Relaxed structures: HfZrTiS6

In HfZrTiS6, a fraction x of the S atoms was replaced by Se. Every composition used one cell of 9 atoms with 6 of these sites, and the atoms and the lattice relaxed.

HfZrTiSeS5 (Cm), relaxed in rVV10:
{"group": "Cm", "cell": {"a": 13.423, "b": 3.63, "c": 8.566, "beta": 104.84}, "sites": [["Hf", "2a", 0.4988, 0.5, 0.9927], ["S", "2a", 0.0256, 0, 0.3044], ["S", "2a", 0.1364, 0.5, 0.0254], ["S", "2a", 0.2034, 0.5, 0.6484], ["S", "2a", 0.3601, 0, 0.9651], ["S", "2a", 0.463, 0.5, 0.6887], ["Se", "2a", 0.3162, 0, 0.363], ["Ti", "2a", 0.333, 0, 0.6718], ["Zr", "2a", 0.1634, 0.5, 0.3406]]}

HfZrTiSeS5 (Cm), relaxed in HSE06+D3(BJ):
{"group": "Cm", "cell": {"a": 12.987, "b": 3.548, "c": 8.332, "beta": 104.24}, "sites": [["Hf", "2a", 0.4989, 0.5, 0.9934], ["S", "2a", 0.0231, 0, 0.3064], ["S", "2a", 0.1393, 0.5, 0.0243], ["S", "2a", 0.202, 0.5, 0.651], ["S", "2a", 0.3573, 0, 0.9657], ["S", "2a", 0.4648, 0.5, 0.6857], ["Se", "2a", 0.3176, 0, 0.3619], ["Ti", "2a", 0.3333, 0, 0.671], ["Zr", "2a", 0.1637, 0.5, 0.3405]]}

HfZrTiSe4S2 (Cm), relaxed in r2SCAN+D3(BJ):
{"group": "Cm", "cell": {"a": 13.513, "b": 3.66, "c": 8.898, "beta": 106.9}, "sites": [["Hf", "2a", 0.4979, 0.5, 0.9932], ["S", "2a", 0.3036, 0, 0.3835], ["S", "2a", 0.3649, 0, 0.952], ["Se", "2a", 0.0167, 0, 0.2996], ["Se", "2a", 0.1476, 0.5, 0.0301], ["Se", "2a", 0.1968, 0.5, 0.6493], ["Se", "2a", 0.4708, 0.5, 0.6864], ["Ti", "2a", 0.3334, 0, 0.6668], ["Zr", "2a", 0.1682, 0.5, 0.3391]]}

HfZrTiSe4S2 (Cm), relaxed in rVV10:
{"group": "Cm", "cell": {"a": 13.545, "b": 3.699, "c": 8.954, "beta": 106.4}, "sites": [["Hf", "2a", 0.4972, 0.5, 0.9935], ["S", "2a", 0.3047, 0, 0.3826], ["S", "2a", 0.3637, 0, 0.953], ["Se", "2a", 0.0154, 0, 0.3018], ["Se", "2a", 0.1494, 0.5, 0.0289], ["Se", "2a", 0.1951, 0.5, 0.6503], ["Se", "2a", 0.4727, 0.5, 0.6853], ["Ti", "2a", 0.3331, 0, 0.6661], ["Zr", "2a", 0.1688, 0.5, 0.3385]]}

HfZrTiSe4S2 (Cm), relaxed in HSE06+D3(BJ):
{"group": "Cm", "cell": {"a": 13.095, "b": 3.609, "c": 8.683, "beta": 105.82}, "sites": [["Hf", "2a", 0.4977, 0.5, 0.9938], ["S", "2a", 0.3074, 0, 0.3807], ["S", "2a", 0.3605, 0, 0.9542], ["Se", "2a", 0.0138, 0, 0.3044], ["Se", "2a", 0.1513, 0.5, 0.0269], ["Se", "2a", 0.1938, 0.5, 0.6521], ["Se", "2a", 0.4737, 0.5, 0.6827], ["Ti", "2a", 0.3333, 0, 0.6664], ["Zr", "2a", 0.1685, 0.5, 0.3388]]}

HfZrTiSe5S (Cm), relaxed in rVV10:
{"group": "Cm", "cell": {"a": 13.897, "b": 3.717, "c": 8.859, "beta": 105.89}, "sites": [["Hf", "2a", 0.4993, 0.5, 0.9894], ["S", "2a", 0.4582, 0.5, 0.6927], ["Se", "2a", 0.0237, 0, 0.307], ["Se", "2a", 0.1431, 0.5, 0.0188], ["Se", "2a", 0.1983, 0.5, 0.6495], ["Se", "2a", 0.315, 0, 0.3683], ["Se", "2a", 0.3569, 0, 0.9691], ["Ti", "2a", 0.3367, 0, 0.6671], ["Zr", "2a", 0.1688, 0.5, 0.338]]}

HfZrTiSe5S (Cm), relaxed in HSE06+D3(BJ):
{"group": "Cm", "cell": {"a": 13.42, "b": 3.625, "c": 8.589, "beta": 105.29}, "sites": [["Hf", "2a", 0.4993, 0.5, 0.9904], ["S", "2a", 0.4604, 0.5, 0.6896], ["Se", "2a", 0.0218, 0, 0.3098], ["Se", "2a", 0.1453, 0.5, 0.0174], ["Se", "2a", 0.1974, 0.5, 0.6517], ["Se", "2a", 0.317, 0, 0.3672], ["Se", "2a", 0.3543, 0, 0.9698], ["Ti", "2a", 0.336, 0, 0.6672], ["Zr", "2a", 0.1687, 0.5, 0.337]]}

HfZrTiSe6 (Cm), relaxed in rVV10:
{"group": "Cm", "cell": {"a": 13.908, "b": 3.741, "c": 8.929, "beta": 105.8}, "sites": [["Hf", "2a", 0.499, 0.5, 0.995], ["Se", "2a", 0.0221, 0, 0.3071], ["Se", "2a", 0.1424, 0.5, 0.0231], ["Se", "2a", 0.1988, 0.5, 0.6492], ["Se", "2a", 0.312, 0, 0.368], ["Se", "2a", 0.3562, 0, 0.9665], ["Se", "2a", 0.4686, 0.5, 0.686], ["Ti", "2a", 0.3334, 0, 0.6666], ["Zr", "2a", 0.1675, 0.5, 0.3384]]}

HfZrTiSe6 (Cm), relaxed in HSE06+D3(BJ):
{"group": "Cm", "cell": {"a": 13.437, "b": 3.647, "c": 8.666, "beta": 105.29}, "sites": [["Hf", "2a", 0.499, 0.5, 0.9954], ["Se", "2a", 0.0204, 0, 0.3094], ["Se", "2a", 0.1447, 0.5, 0.0217], ["Se", "2a", 0.1975, 0.5, 0.6511], ["Se", "2a", 0.3141, 0, 0.3673], ["Se", "2a", 0.3536, 0, 0.9671], ["Se", "2a", 0.4698, 0.5, 0.6836], ["Ti", "2a", 0.3335, 0, 0.6667], ["Zr", "2a", 0.1674, 0.5, 0.3378]]}
